Relaxed structures: Hf5Fe4Cu

Films of Hf5Fe4Cu with (101) faces were cut to different thicknesses. Each has the bulk's composition, and bare surfaces. Indices refer to the conventional cell of the ordered crystal (P4/mmm). On the cubic axes of the simpler crystal in which Fe and Cu aren't told apart, (101) is of the type {510}. The in-plane lattice was held at the bulk's, and all atoms relaxed.

The (101) surface of Hf5Fe4Cu (P4/mmm), 6.1 Å film, relaxed in r2SCAN:
20
Lattice="16.2751 0 0 0 3.1169 0 0 0 18.4745" pbc="T T F"
Hf 9.587 0 6.643
Fe 1.19 1.558 6.761
Hf 12.593 0 7.27
Fe 4.531 1.558 7.477
Cu 7.419 1.558 7.477
Hf 15.765 0 7.686
Hf 2.568 0 8.196
Fe 10.794 1.558 8.226
Fe 13.82 1.558 8.919
Hf 5.667 0 8.952
Hf 8.822 0 9.523
Fe 0.668 1.558 9.556
Fe 3.695 1.558 10.248
Hf 11.921 0 10.279
Hf 14.999 0 10.789
Cu 7.07 1.558 10.998
Fe 9.958 1.558 10.997
Hf 1.896 0 11.204
Fe 13.298 1.558 11.713
Hf 4.902 0 11.832

The (101) surface of Hf5Fe4Cu (P4/mmm), 6.1 Å film, relaxed in PBEsol:
20
Lattice="16.1645 0 0 0 3.0919 0 0 0 18.4745" pbc="T T F"
Hf 9.528 0 6.651
Fe 1.178 1.546 6.822
Hf 12.512 0 7.26
Fe 4.501 1.546 7.539
Cu 7.331 1.546 7.462
Hf 15.64 0 7.703
Hf 2.548 0 8.242
Fe 10.711 1.546 8.209
Fe 13.73 1.546 8.904
Hf 5.642 0 8.992
Hf 8.748 0 9.482
Fe 0.66 1.546 9.571
Hf 11.843 0 10.233
Fe 3.679 1.546 10.265
Hf 14.914 0 10.771
Fe 9.889 1.546 10.936
Cu 7.059 1.546 11.012
Hf 1.878 0 11.214
Fe 13.213 1.546 11.653
Hf 4.863 0 11.824

The (101) surface of Hf5Fe4Cu (P4/mmm), 12.1 Å film, relaxed in r2SCAN:
40
Lattice="16.2751 0 0 0 3.1169 0 0 0 24.5442" pbc="T T F"
Hf 9.617 0 6.692
Fe 1.213 1.558 6.756
Hf 12.61 0 7.194
Fe 4.391 1.558 7.39
Hf 15.766 0 7.602
Cu 7.545 1.558 7.67
Hf 2.533 0 8.251
Fe 10.838 1.558 8.29
Hf 5.602 0 8.838
Fe 13.81 1.558 8.864
Fe 0.612 1.558 9.507
Hf 8.899 0 9.564
Hf 12.021 0 10.206
Fe 3.75 1.558 10.18
Hf 15.09 0 10.717
Cu 6.898 1.558 10.801
Hf 1.881 0 11.299
Fe 10.186 1.558 11.356
Hf 4.95 0 11.939
Fe 13.265 1.558 11.991
Hf 8.348 0 12.605
Fe 0.033 1.558 12.553
Hf 11.417 0 13.245
Fe 3.112 1.558 13.188
Cu 6.4 1.558 13.743
Hf 14.483 0 13.827
Hf 1.276 0 14.339
Fe 9.548 1.558 14.365
Hf 4.399 0 14.981
Fe 12.686 1.558 15.037
Hf 7.695 0 15.706
Fe 15.763 1.558 15.681
Hf 10.765 0 16.293
Fe 2.459 1.558 16.255
Hf 13.807 0 16.942
Cu 5.753 1.558 16.874
Fe 8.907 1.558 17.155
Hf 0.687 0 17.35
Fe 12.085 1.558 17.788
Hf 3.681 0 17.852

The (101) surface of Hf5Fe4Cu (P4/mmm), 12.1 Å film, relaxed in PBEsol:
40
Lattice="16.1645 0 0 0 3.0919 0 0 0 24.5442" pbc="T T F"
Hf 9.559 0 6.738
Fe 1.202 1.546 6.832
Hf 12.532 0 7.217
Fe 4.36 1.546 7.47
Hf 15.64 0 7.64
Cu 7.451 1.546 7.657
Hf 2.507 0 8.309
Fe 10.763 1.546 8.306
Hf 5.575 0 8.886
Fe 13.716 1.546 8.874
Fe 0.599 1.546 9.537
Hf 8.842 0 9.558
Hf 11.94 0 10.207
Fe 3.722 1.546 10.214
Hf 14.984 0 10.727
Cu 6.862 1.546 10.829
Hf 1.858 0 11.318
Fe 10.117 1.546 11.348
Hf 4.898 0 11.95
Fe 13.176 1.546 11.987
Hf 8.309 0 12.594
Fe 0.031 1.546 12.557
Hf 11.349 0 13.226
Fe 3.09 1.546 13.196
Cu 6.345 1.546 13.716
Hf 14.388 0 13.817
Hf 1.268 0 14.337
Fe 9.485 1.546 14.33
Hf 4.365 0 14.986
Fe 12.609 1.546 15.007
Hf 7.632 0 15.658
Fe 15.656 1.546 15.671
Hf 10.7 0 16.235
Fe 2.444 1.546 16.238
Hf 13.732 0 16.904
Cu 5.757 1.546 16.887
Fe 8.847 1.546 17.074
Hf 0.675 0 17.327
Fe 12.006 1.546 17.712
Hf 3.648 0 17.806
